Magnetic moments of Ti4CoSn2 (I4/mcm)

The starting structure is that of Ti4CoBi2 (I4/mcm), with Bi replaced by Sn.

Method
VASP relaxed the atoms and the lattice in PBE, with PBE PAW potentials (Ti_pv, Co, Sn_d), a 520 eV cutoff, Gaussian smearing of 0.1 eV and 6×6×6 k-points along the computed cell's own vectors. The spins are collinear and spin–orbit coupling is left out, so no moment has an orbital part. An atom's moment is the part within a sphere round it, so the atoms' moments needn't add up to the cell's.

Computing times, on virtual CPUs of a shared Intel Xeon server
Method | k-points | Work | Runs | Total CPU time
PBE (VASP) | 6×6×6 | 1 cell of 14 atoms, relaxed | 5 | 13 h
A total includes any relaxation, mostly from another method's geometry, and further runs for band edges, spin states, other properties or references, whose cells and meshes can differ.

The PBE formation energy is against the pure elements, each relaxed by the same method, and has no fitted corrections. In a test on known compounds, such values lay typically 0.05 eV per atom from measured enthalpies, and over 0.18 in one case of ten. It doesn't show whether the crystal is stable against other compounds.

Results
Property | Method and value
Net spin moment of the 14-atom cell | PBE gives 0.00 μB
Formation energy | PBE gives −0.327 eV/atom
Volume | PBE gives 18.72 Å³ per atom

In PBE the state given has no atom with a moment of 0.1 μB or more, and no gap or one of under 0.1 eV. Its spins started with sizes of 2.5 μB on Co. The crystal was first relaxed from a start with parallel spins, and two other patterns of signs were then tried at that geometry. Both ended with much the same moments as the first. An order that wasn't tried may lie lower. The relaxation kept the symmetry of the atoms and their starting spins. Any distortions of under 0.02 Å were then averaged out.

Structure
The crystal is tetragonal, I4/mcm (No. 140), with a = 10.456 Å, c = 4.794 Å. These and the sites are of the conventional cell, and the computed one has 14 atoms.

Element | Site | Position | Spin moment in PBE (μB)
Ti | 16k | 0.1952, 0.0808, 0 | 0.00
Co | 4a | 0, 0, 1/4 | 0.00
Sn | 8h | 0.1408, 0.3592, 0 | 0.00